Relaxed structures: MnCo2Ge

In MnCo2Ge, every Co atom was replaced by Ni, Ru or Pd. Each began in the structure of MnCo2Ge, and the atoms and the lattice relaxed within its symmetry.

MnRu2Ge (Fm-3m), spin-polarized, not the ground state, relaxed in PBEsol (VASP):
{"group": "Fm-3m", "cell": {"a": 5.929}, "sites": [["Ge", "4b", 0, 0, 0.5], ["Mn", "4a", 0, 0, 0], ["Ru", "8c", 0.25, 0.25, 0.25]]}

MnRu2Ge (Fm-3m), spin-polarized, not the ground state, relaxed in r2SCAN (our DFT code):
{"group": "Fm-3m", "cell": {"a": 5.967}, "sites": [["Ge", "4b", 0, 0, 0.5], ["Mn", "4a", 0, 0, 0], ["Ru", "8c", 0.25, 0.25, 0.25]]}

MnPd2Ge (Fm-3m), spin-polarized, unstable to distortion according to a learned potential, relaxed in PBE (our DFT code):
{"group": "Fm-3m", "cell": {"a": 6.221}, "sites": [["Ge", "4b", 0, 0, 0.5], ["Mn", "4a", 0, 0, 0], ["Pd", "8c", 0.25, 0.25, 0.25]]}

MnPd2Ge (Fm-3m), held on the lattice of MnCo2Ge, spin-polarized, relaxed in PBEsol (VASP):
{"group": "Fm-3m", "cell": {"a": 5.653}, "sites": [["Ge", "4b", 0, 0, 0.5], ["Mn", "4a", 0, 0, 0], ["Pd", "8c", 0.25, 0.25, 0.25]]}

MnPd2Ge (Fm-3m), held on the lattice of MnCo2Ge, spin-polarized, relaxed in r2SCAN (our DFT code):
{"group": "Fm-3m", "cell": {"a": 5.685}, "sites": [["Ge", "4b", 0, 0, 0.5], ["Mn", "4a", 0, 0, 0], ["Pd", "8c", 0.25, 0.25, 0.25]]}
